Crystal record: Pb3CdTe4 (C2/m)

The starting structure is that of PbTe (Fm-3m), with 1/4 of the Pb replaced by Cd in one ordered arrangement.

Quantum ESPRESSO relaxed the cell in PBEsol, with GBRV 1.5 ultrasoft PBEsol pseudopotentials, cutoffs of 45 Ry for the orbitals and 360 Ry for the density, and Gaussian smearing of 0.02 eV. That geometry also served for the hybrid HSE06@PBE (GPAW) and r2SCAN (VASP). A copy was also relaxed with the machine-learned potential PET-OMat-S.

Computing times, on virtual CPUs of a shared server
Method | k-points | One run
PBEsol (Quantum ESPRESSO) | 6×6×3 | 4.1 min on 8 CPUs
r2SCAN (VASP) | 6×6×3 | not given
HSE06@PBE (GPAW) | 3×3×2 | not given
PET-OMat-S | n/a | under 1 s on 1 CPU
One run is the wall time to compute the 8-atom cell from scratch, at fixed geometry with those k-points, plus any analysis of its bands, orbitals and charges, which differs between methods.

Spin-orbit coupling is left out of the properties listed below, though the crystal holds Pb and Te.

Band gap (eV): PBEsol gives 0.22, HSE06@PBE gives 0.57, r2SCAN gives 0.50
Formation energy (eV/atom): PBEsol gives −0.334, PET-OMat-S gives −0.378
Volume per atom (Å³): PBEsol gives 31.67, PET-OMat-S gives 33.74
Bulk modulus (GPa): PET-OMat-S gives 39

At 0 K, PET-OMat-S finds no imaginary vibration in a supercell of 64 atoms.

The crystal is monoclinic (C2/m). Its primitive cell in POSCAR format:
Pb3CdTe4
1.0
7.4006 -2.2424 0.0176
7.4006 2.2424 0.0176
-1.3274 0 7.6306
Cd Te Pb
1 4 3
Direct
0 0 0
0.6151 0.6151 0.8872
0.1234 0.1234 0.3601
0.8766 0.8766 0.6399
0.3849 0.3849 0.1128
0.7553 0.7553 0.2503
0.2447 0.2447 0.7497
0.5 0.5 0.5

Cd has 6 Te at 3.03 to 3.06 Å.